Crystal record: BaEuIr2Ge6 (Amm2)

This crystal was derived from BaIrGe3 (I4mm) by replacing 50% of the Ba by Sr in an ordered pattern, then replacing Sr by Eu.

Structure relaxed by PBEsol in our DFT code. Relaxed separately: the hybrid HSE06 (our DFT code).

Computing times, on virtual CPUs of a shared AMD EPYC server
Method | k-points | One run
PBEsol (our DFT code) | 6×6×5 | 2.8 min on 1 CPU
r2SCAN (our DFT code) | 6×6×5 | 2.2 min on 2 CPUs
r2SCAN+SOC (VASP) | 6×6×5 | not given
HSE06 (our DFT code) | 6×6×5 | 2.2 min on 16 CPUs
One run is the wall time to compute the 10-atom cell from scratch, at fixed geometry with those k-points, plus any analysis of its bands, orbitals and charges, which differs between methods.

PBEsol: Without U the 4f levels lie too near the Fermi level. HSE06: An open 4f shell can settle in one of several states, which need not be the lowest. HSE06 tends to make a metal's bands too wide and its moments too large, so a GGA is often nearer to measurement. Bulk BaEuIr2Ge6 was computed with parallel spins. At its relaxed geometry under PBEsol, the lower of two antiparallel starts ends within 15 meV per magnetic atom, so the true order is left open.

The crystal is orthorhombic (Amm2). Its primitive cell in extended XYZ format, in Å:
10
Lattice="-2.2214 -2.2214 -5.0385 2.2214 2.2214 -5.0385 4.4668 -4.4668 0" pbc="T T T"
Ge 0 0 -4.162
Ge 2.233 -2.233 -9.168
Ge 2.278 -4.463 -2.561
Ge 2.189 -0.004 -2.561
Ge 4.463 -2.278 -2.561
Ge 0.004 -2.189 -2.561
Eu 0 0 -10.021
Ba 2.233 -2.233 -5.048
Ir 2.233 -2.233 -1.497
Ir 0 0 -6.568

Formation energy (eV/atom): PBEsol gives −0.620, HSE06 gives −0.595
Spin moment per atom (μB): PBEsol gives 0.67, HSE06 gives 0.69
Volume per atom (Å³): PBEsol gives 20.00, HSE06 gives 20.45
Bulk modulus (GPa): PBEsol gives 98

It has no band gap in PBEsol, and the states at the Fermi level are mainly Eu f and Ge p. It has none in HSE06 either.

At 0 K, PBEsol finds no imaginary vibration at the zone centre.